Relaxed structures: Si2N2O

A uniaxial stress strained Si2N2O along [010]. Positive strain is tensile. The atoms and the rest of the lattice relaxed, so that the only stress is the imposed one.

Si2N2O (Cmc21), relaxed in PBEsol (VASP):
{"group": "Cmc2_1", "cell": {"a": 8.931, "b": 5.521, "c": 4.868}, "sites": [["N", "8b", 0.2186, 0.1239, 0.884], ["O", "4a", 0, 0.211, 0.2811], ["Si", "8b", 0.1768, 0.1508, 0.229]]}

Si2N2O (Cmc21), +1% uniaxial strain along [010], relaxed in PBEsol (VASP):
{"group": "Cmc2_1", "cell": {"a": 8.909, "b": 5.576, "c": 4.864}, "sites": [["N", "8b", 0.2204, 0.1233, 0.8841], ["O", "4a", 0, 0.2054, 0.2805], ["Si", "8b", 0.1777, 0.1491, 0.2293]]}

Si2N2O (Cmc21), +2% uniaxial strain along [010], relaxed in PBEsol (VASP):
{"group": "Cmc2_1", "cell": {"a": 8.885, "b": 5.631, "c": 4.859}, "sites": [["N", "8b", 0.2221, 0.1229, 0.8841], ["O", "4a", 0, 0.2003, 0.2801], ["Si", "8b", 0.1786, 0.1476, 0.2295]]}

Si2N2O (Cmc21), +3% uniaxial strain along [010], relaxed in PBEsol (VASP):
{"group": "Cmc2_1", "cell": {"a": 8.86, "b": 5.687, "c": 4.853}, "sites": [["N", "8b", 0.2236, 0.1226, 0.8839], ["O", "4a", 0, 0.1955, 0.2799], ["Si", "8b", 0.1794, 0.1462, 0.2298]]}

Si2N2O (Cmc21), +3% uniaxial strain along [010], other dimensions held, relaxed in PBEsol (VASP):
{"group": "Cmc2_1", "cell": {"a": 8.931, "b": 5.687, "c": 4.868}, "sites": [["N", "8b", 0.2247, 0.1223, 0.8852], ["O", "4a", 0, 0.1921, 0.2766], ["Si", "8b", 0.1792, 0.1462, 0.2301]]}
